Computed properties of InAlHf2O6 (P4/mmm)

InAlHf2O6 was built from LiAlHf2O6 (P4/mmm; itself made from PbZrO3 by substitution) by replacing Li by In.

Structure relaxed by r2SCAN in the program VASP. Relaxed separately: the machine-learned potential MACE-MPA-0.

Computing times, on virtual CPUs of a shared Intel Xeon server
Method | k-points | One run
r2SCAN (VASP) | 8×8×4 | 4.4 min on 1 CPU
SCAN (VASP) | 8×8×4 | 4.1 min on 2 CPUs
MACE-MPA-0 | n/a | under 1 s on 1 CPU
One run is the wall time to compute the 10-atom cell from scratch, at fixed geometry with those k-points, plus any analysis of its bands, orbitals and charges, which differs between methods.

A machine-learned potential finds that this structure, once disturbed, distorts and gains at least 515 meV per atom. The density of states is a broadened average over interpolated bands, and can be 20% or more from the value at the Fermi level itself.

The crystal is tetragonal (P4/mmm). Its primitive cell in JSON:
{"lattice_angstrom": [[4.0368, 0.0, 0.0], [0.0, 4.0368, 0.0], [0.0, 0.0, 8.0797]], "species": ["In", "O", "O", "O", "O", "O", "O", "Al", "Hf", "Hf"], "fractional": [[0.5, 0.5, 0.0], [0.0, 0.0, 0.0], [0.0, 0.5, 0.6952], [0.5, 0.0, 0.6952], [0.0, 0.0, 0.5], [0.0, 0.5, 0.3048], [0.5, 0.0, 0.3048], [0.5, 0.5, 0.5], [0.0, 0.0, 0.7398], [0.0, 0.0, 0.2602]]}

Property | r2SCAN | MACE-MPA-0
Formation energy (eV/atom) | −2.464 | −2.377
Volume per atom (Å³) | 13.17 | 14.11
Density of states at E_F (states/eV per atom) | 0.05 | n/a

It has no band gap in r2SCAN, and the states at the Fermi level are mainly O p and In s.

At 0 K, MACE-MPA-0 finds it unstable, with imaginary vibration at the zone centre (down to 247i cm⁻¹).